Relaxed structures: AlP

In AlP, every P atom was replaced by As or Sb. Each began in the structure of AlP, and the atoms and the lattice relaxed within its symmetry.

AlP (F-43m), relaxed in rev-vdW-DF2 (VASP):
{"group": "F-43m", "cell": {"a": 5.489}, "sites": [["Al", "4a", 0, 0, 0], ["P", "4d", 0.25, 0.25, 0.75]]}

AlAs (F-43m), relaxed in rev-vdW-DF2 (VASP):
{"group": "F-43m", "cell": {"a": 5.711}, "sites": [["Al", "4a", 0, 0, 0], ["As", "4d", 0.25, 0.25, 0.75]]}

AlAs (F-43m), relaxed in PBE (SIESTA):
{"group": "F-43m", "cell": {"a": 5.762}, "sites": [["Al", "4a", 0, 0, 0], ["As", "4d", 0.25, 0.25, 0.75]]}

AlSb (F-43m), relaxed in rev-vdW-DF2 (VASP):
{"group": "F-43m", "cell": {"a": 6.204}, "sites": [["Al", "4a", 0, 0, 0], ["Sb", "4d", 0.25, 0.25, 0.75]]}

AlAs (F-43m), held on the lattice of AlP, relaxed in rev-vdW-DF2 (VASP):
{"group": "F-43m", "cell": {"a": 5.489}, "sites": [["Al", "4a", 0, 0, 0], ["As", "4d", 0.25, 0.25, 0.75]]}

AlAs (F-43m), held on the lattice of AlP, relaxed in PBE (SIESTA):
{"group": "F-43m", "cell": {"a": 5.53}, "sites": [["Al", "4a", 0, 0, 0], ["As", "4d", 0.25, 0.25, 0.75]]}
